Relaxed structures: LaAu3As2

In LaAu3As2, one La atom in 4 was replaced by Zr, Ba or Lu. All runs used one cell of 24 atoms, in which the atoms and the lattice relaxed.

LaAu3As2 (P-1), relaxed in r2SCAN:
{"group": "P-1", "cell": {"a": 4.442, "b": 8.073, "c": 8.439, "alpha": 114.7, "beta": 104.46, "gamma": 90.94}, "sites": [["As", "2i", 0.2189, 0.6905, 0.4193], ["As", "2i", 0.4876, 0.786, 0.9845], ["Au", "2i", 0.0597, 0.7816, 0.1392], ["Au", "2i", 0.3241, 0.0234, 0.6389], ["Au", "2i", 0.3635, 0.4496, 0.7454], ["La", "2i", 0.1401, 0.2489, 0.2826]]}

Zr substituting for La in LaAu3As2 (P-1), 1 in 4, relaxed in PBEsol:
24
Lattice="8.0614 2.1774 0.1751 4.924 -2.1353 7.1069 -0.0155 -8.6567 -0.0267" pbc="T T T"
Au 4.654 -4.379 0.187
Au 4.995 0.032 0.369
As 7.655 0.103 1.386
Au 6.153 -6.391 1.61
Au 6.07 -2.282 1.596
La 1.484 -4.319 1.746
Zr 1.231 -8.575 1.767
As 7.541 -4.323 1.789
As 3.558 -6.843 2.327
As 3.524 -1.713 2.37
Au 4.378 -4.321 2.952
Au 5.413 -8.705 3.359
Au 8.273 0.106 3.944
Au 8.414 -4.339 4.195
As 9.607 -6.526 4.718
As 9.299 -2.067 4.999
As 5.513 -4.349 5.246
La 11.499 -4.251 5.522
La 11.521 -0.045 5.537
Au 6.852 -6.446 5.618
As 5.448 -8.591 5.887
Au 6.629 -2.194 5.877
Au 7.895 -8.702 7
Au 8.031 -4.256 7.06

Ba substituting for La in LaAu3As2 (P-1), 1 in 4, relaxed in PBEsol:
24
Lattice="8.2769 2.1929 -0.2179 4.6981 -2.1374 6.7521 -0.0043 -8.7591 -0.0634" pbc="T T T"
Au 5.211 -4.387 0.023
Au 5.029 0.031 0.086
As 7.589 -4.321 1.127
As 7.537 0.007 1.183
Ba 1.529 -8.741 1.377
Au 6.254 -2.16 1.521
Au 6.291 -6.563 1.555
La 1.41 -4.342 1.64
As 3.654 -6.455 2.113
As 3.655 -2.264 2.165
Au 4.683 -8.732 2.865
Au 4.884 -4.378 3.027
Au 8.189 -4.314 3.69
Au 8.227 0.001 3.71
As 9.385 -6.534 4.349
As 9.42 -2.167 4.402
Au 6.465 -2.179 4.468
Au 6.563 -6.522 4.566
La 11.524 -4.352 4.901
La 11.514 0.027 4.922
As 5.436 -8.752 5.424
As 5.399 -4.366 5.662
Au 7.882 -8.492 6.416
Au 7.916 -4.488 6.456

Lu substituting for La in LaAu3As2 (P-1), 1 in 4, relaxed in PBEsol:
24
Lattice="7.9489 2.1716 0.0369 4.7476 -2.1813 7.0697 0.0252 -8.7775 -0.0332" pbc="T T T"
Au 4.835 -4.413 0.251
Au 4.903 0.003 0.257
As 7.451 -4.416 1.403
As 7.453 0.005 1.382
Au 6.161 -6.594 1.596
Au 6.096 -2.217 1.619
Lu 1.435 -8.763 1.719
La 1.481 -4.381 1.707
As 3.491 -6.623 2.253
As 3.471 -2.115 2.264
Au 4.614 -8.76 3.123
Au 4.592 -4.381 3.099
Au 8.259 -4.469 3.843
Au 8.18 0.019 3.847
As 9.238 -6.626 4.808
As 9.085 -2.215 4.863
La 11.249 -4.383 5.407
La 11.235 -0.042 5.406
Au 6.649 -6.573 5.486
As 5.329 -4.405 5.533
As 5.318 -8.744 5.566
Au 6.513 -2.184 5.728
Au 7.799 -8.793 6.862
Au 7.824 -4.373 6.86
